Relaxed structures from a DFT study of H on C's site in SiC (F-43m); neutral, H relaxed off the site

They can include metastable forms, forms that only their symmetry keeps from distorting, and reference structures, such as a clean host or a free molecule. Many lattices were held, and may come from another functional.

A supercell with the defect (31 C, 1 H and 32 Si atoms, net moment 1 μB), relaxed in r2SCAN:
64
Lattice="0 8.7081 0 -8.7081 0 0 0 0 8.7081" pbc="T T T"
Si -4.369 0.017 0.005
Si -2.161 2.162 0.005
Si -8.691 4.339 0.005
Si -6.547 6.547 0.005
H -7.62 1.089 0.129
C -3.265 1.089 1.094
C -1.01 3.188 1.093
C -5.437 3.272 1.084
C -7.619 5.443 1.094
C -3.265 5.443 1.092
C -1.093 7.615 1.084
C -5.521 7.699 1.093
Si -2.174 0 2.179
Si -4.356 2.178 2.179
Si -2.148 4.327 2.176
Si -6.53 4.353 2.179
Si 0 6.534 2.179
Si -4.382 6.56 2.176
Si -6.644 0.114 2.259
Si -8.595 2.064 2.259
C -5.436 1.113 3.297
C -1.095 1.066 3.297
C -7.596 3.273 3.297
C -3.259 3.264 3.26
C -5.444 5.45 3.26
C -1.086 5.437 3.26
C -7.642 7.614 3.297
C -3.271 7.623 3.26
Si -4.346 4.363 4.347
Si -2.184 6.524 4.346
Si -4.356 0.003 4.352
Si -6.512 2.197 4.387
Si -2.175 2.175 4.352
Si -8.705 4.353 4.352
Si -6.533 6.534 4.352
Si -0.019 8.69 4.387
C -3.265 1.089 5.43
C -1.09 3.268 5.437
C -7.619 5.443 5.43
C -3.265 5.443 5.445
C -5.44 7.618 5.437
C -7.619 1.089 5.45
C -5.422 3.287 5.455
C -1.108 7.6 5.455
Si -4.327 2.187 6.52
Si -0.003 2.182 6.524
Si -6.521 4.381 6.52
Si -2.174 4.352 6.534
Si -4.356 6.534 6.534
Si -0.009 6.505 6.52
Si -6.527 8.705 6.524
Si -2.203 8.7 6.52
C -5.408 1.093 7.582
C -1.122 1.086 7.582
C -7.616 3.3 7.582
C -3.251 3.267 7.631
C -1.088 5.43 7.631
C -5.442 5.457 7.631
C -7.623 7.587 7.582
C -3.279 7.62 7.631
Si -6.479 2.229 8.613
Si -0.051 8.657 8.612
Si -4.348 4.361 8.706
Si -2.183 6.526 8.706

A supercell with the defect (107 C, 1 H and 108 Si atoms, net moment 1 μB), relaxed in r2SCAN:
216
Lattice="0 13.0622 0 -13.0622 0 0 0 0 13.0622" pbc="T T T"
Si -8.728 0.022 0
Si -6.532 2.179 0.001
Si -2.157 2.155 -0.001
Si -13.04 4.334 0
Si -4.345 4.347 0.002
Si -10.883 6.531 0.001
Si -6.529 6.534 0
Si -2.169 6.522 0.002
Si -8.716 8.717 0.002
Si -4.356 8.706 0
Si -0.002 8.709 0
Si -10.908 10.905 -0.001
Si -6.54 10.893 0.002
Si -4.354 13.06 0
H -11.977 1.085 0.139
C -7.627 1.095 1.09
C -3.258 1.082 1.09
C -0.998 3.175 1.09
C -9.792 3.27 1.082
C -5.44 3.263 1.09
C -11.967 5.435 1.09
C -7.617 5.446 1.087
C -3.24 5.416 1.092
C -9.799 7.623 1.09
C -5.442 7.62 1.09
C -1.086 7.617 1.09
C -11.98 9.804 1.09
C -7.646 9.823 1.092
C -3.268 9.794 1.087
C -5.446 11.976 1.09
C -1.091 11.971 1.081
C -9.887 12.064 1.09
Si -6.536 0.005 2.175
Si -8.713 2.18 2.182
Si -4.349 2.172 2.175
Si -10.882 4.349 2.182
Si -2.132 4.309 2.179
Si -6.529 4.354 2.175
Si -13.057 6.526 2.175
Si -8.708 6.533 2.175
Si -4.344 6.521 2.175
Si -10.89 8.713 2.175
Si -6.541 8.719 2.175
Si -2.176 8.707 2.175
Si -8.753 10.93 2.179
Si -4.355 10.886 2.175
Si -0.002 10.891 2.182
Si -2.171 13.06 2.182
Si -11.003 0.119 2.269
Si -12.944 2.059 2.269
C -9.789 1.114 3.305
C -5.443 1.088 3.264
C -1.096 1.064 3.305
C -11.948 3.273 3.305
C -7.62 3.269 3.266
C -3.254 3.254 3.264
C -9.793 5.442 3.266
C -5.439 5.44 3.262
C -1.077 5.43 3.264
C -11.974 7.62 3.264
C -7.622 7.623 3.262
C -3.263 7.616 3.262
C -9.809 9.809 3.264
C -5.446 9.799 3.262
C -1.092 9.798 3.265
C -11.998 11.966 3.305
C -7.632 11.985 3.264
C -3.264 11.971 3.265
Si -4.347 4.351 4.347
Si -6.529 6.534 4.349
Si -2.174 6.524 4.347
Si -8.711 8.715 4.347
Si -4.356 8.706 4.349
Si -6.538 10.888 4.347
Si -8.71 0.007 4.364
Si -4.355 -0.001 4.353
Si -10.867 2.195 4.395
Si -6.53 2.179 4.353
Si -2.176 2.17 4.364
Si -13.056 4.353 4.364
Si -8.704 4.358 4.358
Si -10.884 6.532 4.353
Si -0.001 8.708 4.353
Si -10.892 10.887 4.364
Si -2.181 10.881 4.358
Si -0.018 13.045 4.394
C -7.615 1.092 5.448
C -3.27 1.085 5.448
C -5.439 3.267 5.437
C -1.087 3.264 5.447
C -11.97 5.447 5.448
C -7.615 5.448 5.441
C -3.264 5.441 5.438
C -9.795 7.623 5.437
C -5.443 7.62 5.439
C -1.09 7.616 5.437
C -11.977 9.792 5.448
C -7.622 9.799 5.438
C -3.271 9.792 5.441
C -9.798 11.975 5.447
C -5.447 11.972 5.437
C -11.974 1.088 5.456
C -9.782 3.28 5.467
C -1.103 11.96 5.467
Si -10.884 -0.001 6.538
Si -6.53 0 6.529
Si -8.698 2.182 6.54
Si -4.355 2.177 6.529
Si -0.001 2.178 6.538
Si -10.88 4.365 6.54
Si -6.525 4.358 6.528
Si -2.177 4.354 6.53
Si -8.705 6.537 6.528
Si -4.353 6.53 6.527
Si 0 6.532 6.529
Si -10.885 8.707 6.529
Si -6.532 8.709 6.527
Si -2.181 8.702 6.527
Si -8.708 10.885 6.53
Si -4.36 10.882 6.527
Si -0.004 10.875 6.54
Si -2.187 13.058 6.54
C -9.792 1.09 7.621
C -5.443 1.089 7.614
C -1.093 1.087 7.621
C -11.972 3.27 7.621
C -7.608 3.271 7.622
C -3.268 3.267 7.616
C -5.439 5.444 7.619
C -1.09 5.445 7.616
C -9.791 5.454 7.622
C -11.973 7.619 7.614
C -7.618 7.623 7.619
C -3.267 7.616 7.619
C -9.795 9.795 7.616
C -5.446 9.795 7.619
C -1.095 9.785 7.621
C -11.975 11.969 7.621
C -7.618 11.972 7.616
C -3.277 11.968 7.621
Si -8.702 0 8.704
Si -10.881 2.181 8.704
Si -6.52 2.18 8.704
Si -2.183 2.178 8.704
Si -8.699 4.363 8.703
Si -4.351 4.355 8.708
Si 0 4.36 8.704
Si -10.883 6.542 8.704
Si -6.528 6.534 8.707
Si -2.178 6.528 8.708
Si -8.707 8.711 8.708
Si -4.357 8.705 8.707
Si -0.003 8.697 8.703
Si -10.884 10.88 8.704
Si -6.534 10.884 8.708
Si -2.186 10.876 8.702
Si -4.365 13.06 8.703
Si -0.004 13.058 8.704
C -11.974 1.088 9.788
C -7.606 1.09 9.784
C -3.28 1.087 9.783
C -9.788 3.275 9.784
C -5.436 3.267 9.799
C -1.092 3.269 9.788
C -7.614 5.448 9.798
C -3.264 5.44 9.8
C -11.972 5.456 9.784
C -9.795 7.626 9.799
C -5.443 7.62 9.8
C -1.09 7.613 9.799
C -11.975 9.783 9.783
C -7.622 9.799 9.8
C -3.271 9.791 9.798
C -9.793 11.97 9.788
C -5.449 11.972 9.799
C -1.098 11.964 9.783
Si -6.534 0.002 10.888
Si -8.687 2.187 10.859
Si -4.351 2.176 10.888
Si -0.002 2.18 10.866
Si -10.875 4.375 10.859
Si -6.524 4.358 10.885
Si -2.173 4.351 10.888
Si -13.06 6.528 10.888
Si -8.704 6.538 10.885
Si -4.352 6.53 10.887
Si -10.887 8.711 10.888
Si -6.533 8.71 10.887
Si -2.181 8.701 10.885
Si -8.712 10.889 10.888
Si -4.361 10.881 10.885
Si -0.01 10.863 10.858
Si -10.882 13.06 10.866
Si -2.199 13.052 10.858
C -9.767 1.094 11.926
C -1.121 1.083 11.924
C -11.969 3.296 11.926
C -11.979 11.941 11.924
C -5.443 1.088 11.976
C -7.614 3.269 11.969
C -3.254 3.258 11.982
C -9.793 5.448 11.969
C -5.437 5.442 11.979
C -1.081 5.43 11.982
C -11.974 7.62 11.976
C -7.621 7.626 11.979
C -3.265 7.613 11.978
C -9.804 9.809 11.982
C -5.449 9.797 11.978
C -1.092 9.791 11.968
C -7.632 11.981 11.982
C -3.271 11.97 11.968
Si -10.833 2.23 12.959
Si -0.054 13.008 12.952
Si -8.701 4.361 13.054
Si -2.183 10.879 13.054

A supercell with the defect (31 C, 1 H and 32 Si atoms, net moment 1 μB), relaxed in HSE06 with r2SCAN's correction to the forces for the k-mesh:
64
Lattice="0 8.6873 0 -8.6873 0 0 0 0 8.6873" pbc="T T T"
Si -4.36 0.018 0.002
Si -2.154 2.156 0.002
Si -8.67 4.328 0.002
Si -6.531 6.533 0.002
H -7.602 1.085 0.15
C -3.259 1.085 1.09
C -1.002 3.172 1.091
C -5.427 3.261 1.079
C -7.602 5.429 1.09
C -3.259 5.429 1.088
C -1.091 7.597 1.079
C -5.516 7.686 1.091
Si -2.168 0.001 2.17
Si -4.345 2.173 2.17
Si -6.515 4.342 2.17
Si -2.14 4.314 2.165
Si -8.686 6.519 2.17
Si -4.374 6.547 2.165
Si -6.636 0.122 2.254
Si -8.565 2.051 2.254
C -3.252 3.255 3.249
C -5.433 5.435 3.249
C -1.085 5.422 3.249
C -3.265 7.603 3.249
C -5.424 1.109 3.288
C -1.093 1.061 3.288
C -7.579 3.263 3.288
C -7.626 7.594 3.288
Si -4.345 0.004 4.337
Si -2.169 2.17 4.337
Si -8.684 4.343 4.337
Si -4.334 4.353 4.331
Si -6.517 6.518 4.337
Si -2.179 6.508 4.331
Si -6.495 2.193 4.374
Si -0.019 8.668 4.374
C -7.602 1.085 5.435
C -3.259 1.085 5.415
C -5.409 3.278 5.441
C -1.089 3.259 5.422
C -7.602 5.429 5.415
C -3.259 5.429 5.43
C -5.428 7.598 5.422
C -1.108 7.579 5.441
Si -4.315 2.182 6.5
Si -0.003 2.177 6.503
Si -2.168 4.342 6.515
Si -6.505 4.372 6.5
Si -4.345 6.519 6.515
Si -0.009 6.489 6.5
Si -6.511 8.684 6.503
Si -2.199 8.679 6.5
C -5.397 1.088 7.561
C -1.12 1.082 7.561
C -7.599 3.29 7.561
C -3.244 3.257 7.612
C -5.43 5.443 7.612
C -1.087 5.414 7.612
C -7.606 7.567 7.561
C -3.273 7.6 7.612
Si -6.46 2.228 8.583
Si -0.054 8.633 8.583
Si -4.337 4.351 8.682
Si -2.177 6.51 8.682

A supercell with the defect (31 C, 1 H and 32 Si atoms, net moment 1 μB), relaxed in PBEsol with r2SCAN's correction to the forces for the k-mesh:
64
Lattice="0 8.7165 0 -8.7165 0 0 0 0 8.7165" pbc="T T T"
Si -4.372 0.016 0.003
Si -2.163 2.165 0.003
Si -8.7 4.344 0.003
Si -6.552 6.553 0.003
H -7.628 1.089 0.134
C -3.27 1.089 1.095
C -1.01 3.187 1.094
C -5.445 3.272 1.086
C -7.628 5.447 1.095
C -3.27 5.447 1.091
C -1.095 7.622 1.086
C -5.529 7.707 1.094
Si -2.176 0.001 2.179
Si -4.36 2.18 2.179
Si -2.149 4.33 2.172
Si -6.536 4.357 2.179
Si 0.001 6.541 2.179
Si -4.386 6.567 2.172
Si -6.651 0.115 2.251
Si -8.601 2.066 2.251
C -5.444 1.111 3.297
C -1.095 1.066 3.297
C -7.606 3.272 3.297
C -3.263 3.266 3.261
C -1.089 5.441 3.261
C -5.451 5.453 3.261
C -7.65 7.621 3.297
C -3.276 7.628 3.261
Si -4.349 4.367 4.346
Si -2.186 6.53 4.346
Si -4.36 0.002 4.352
Si -6.518 2.198 4.388
Si -2.175 2.179 4.352
Si -8.714 4.356 4.352
Si -6.538 6.541 4.352
Si -0.017 8.699 4.388
C -3.27 1.089 5.432
C -1.093 3.27 5.441
C -7.628 5.447 5.432
C -3.27 5.447 5.449
C -5.447 7.624 5.441
C -7.628 1.089 5.455
C -5.428 3.289 5.458
C -1.111 7.605 5.458
Si -4.33 2.19 6.523
Si -0.003 2.184 6.528
Si -6.526 4.387 6.523
Si -2.176 4.357 6.537
Si -4.36 6.541 6.537
Si -0.009 6.511 6.523
Si -6.532 8.713 6.528
Si -2.206 8.707 6.523
C -5.414 1.091 7.588
C -1.125 1.087 7.588
C -7.626 3.302 7.588
C -3.256 3.268 7.638
C -1.091 5.433 7.638
C -5.448 5.46 7.638
C -7.63 7.591 7.588
C -3.283 7.626 7.638
Si -6.479 2.238 8.614
Si -0.057 8.66 8.614
Si -4.352 4.364 8.711
Si -2.183 6.533 8.711
